Relaxed structures: GeSi2N4

In GeSi2N4, one N atom in 16 (site 3 of 4) was replaced by C, O or Se. All runs used one cell of 28 atoms, in which the atoms and the lattice relaxed.

C substituting for N (site 3 of 4) in GeSi2N4 (P21/m), 1 in 16, spin-polarized, relaxed in PBEsol (Quantum ESPRESSO):
28
Lattice="0 -5.961 0 7.7454 0 0.0111 -3.8632 2.9805 6.7956" pbc="T T T"
N 5.308 -5.219 0.117
N 5.308 -2.232 0.117
Ge 5.274 -3.726 1.172
Ge 5.285 -0.745 1.18
Si 2.226 -3.726 1.602
Si 2.246 -0.745 1.702
N 1.407 -2.244 2.088
N 1.407 0.754 2.088
N -0.991 -3.726 2.287
N 3.819 -3.726 2.296
N -0.98 -0.745 2.281
N 3.849 -0.745 2.334
Si -0.194 -2.236 2.775
Si -0.194 0.746 2.775
Si 4.071 -3.726 4.018
Si 4.079 -0.745 4.047
N 0.061 -2.215 4.486
N 4.869 -2.236 4.493
N 0.061 0.724 4.486
N 4.869 0.746 4.493
N 2.482 -3.726 4.752
N 2.483 -0.745 4.756
Si 1.647 -2.236 5.179
Si 1.647 0.746 5.179
Ge -1.4 -2.219 5.612
Ge -1.4 0.729 5.612
N -1.47 -0.745 6.671
C -1.416 2.235 6.696

O substituting for N (site 3 of 4) in GeSi2N4 (P21/m), 1 in 16, relaxed in PBEsol (Quantum ESPRESSO):
28
Lattice="0 -5.91 0 7.8041 0 0.0381 -3.8691 2.955 6.7977" pbc="T T T"
N 5.355 -5.177 0.13
N 5.355 -2.21 0.13
O 2.596 -0.739 0.136
Ge 5.328 -3.694 1.188
Ge 5.33 -0.739 1.207
Si 2.26 -3.694 1.58
Si 2.288 -0.739 1.793
N 1.426 -2.224 2.078
N 1.426 0.747 2.078
N -0.989 -3.694 2.278
N 3.85 -3.694 2.291
N -0.981 -0.739 2.276
N 3.899 -0.739 2.377
Si -0.18 -2.217 2.77
Si -0.18 0.739 2.77
Si 4.085 -3.694 4.019
Si 4.108 -0.739 4.088
N 0.083 -2.191 4.484
N 4.887 -2.226 4.525
N 0.083 0.713 4.484
N 4.887 0.749 4.525
N 2.496 -3.694 4.747
N 2.498 -0.739 4.759
Si 1.664 -2.219 5.194
Si 1.664 0.742 5.194
Ge -1.407 -2.258 5.582
Ge -1.407 0.781 5.582
N -1.465 -0.739 6.639

Se substituting for N (site 3 of 4) in GeSi2N4 (P21/m), 1 in 16, spin-polarized, relaxed in PBEsol (Quantum ESPRESSO):
28
Lattice="0 -5.9254 0 7.645 0 -0.0283 -3.8515 2.9627 6.9885" pbc="T T T"
Se 0.86 -0.741 0.03
N 5.359 -5.183 0.052
N 5.359 -2.223 0.052
Ge 5.271 -3.703 1.129
Ge 5.299 -0.741 1.122
Si 2.205 -3.703 1.662
Si 2.112 -0.741 1.927
N 3.798 -0.741 2.216
N 3.822 -3.703 2.255
N -0.959 -3.703 2.368
N 1.437 -2.288 2.363
N -0.957 -0.741 2.402
N 1.437 0.806 2.363
Si -0.213 -2.24 2.955
Si -0.213 0.759 2.955
Si 4.089 -3.703 3.974
Si 4.102 -0.741 3.961
N 4.922 -2.207 4.361
N 4.922 0.726 4.361
N 0.086 -2.186 4.658
N 0.086 0.705 4.658
N 2.545 -3.703 4.842
N 2.545 -0.741 4.809
Si 1.704 -2.222 5.285
Si 1.704 0.741 5.285
Ge -1.416 -2.263 5.767
Ge -1.416 0.782 5.767
N -1.53 -0.741 6.875
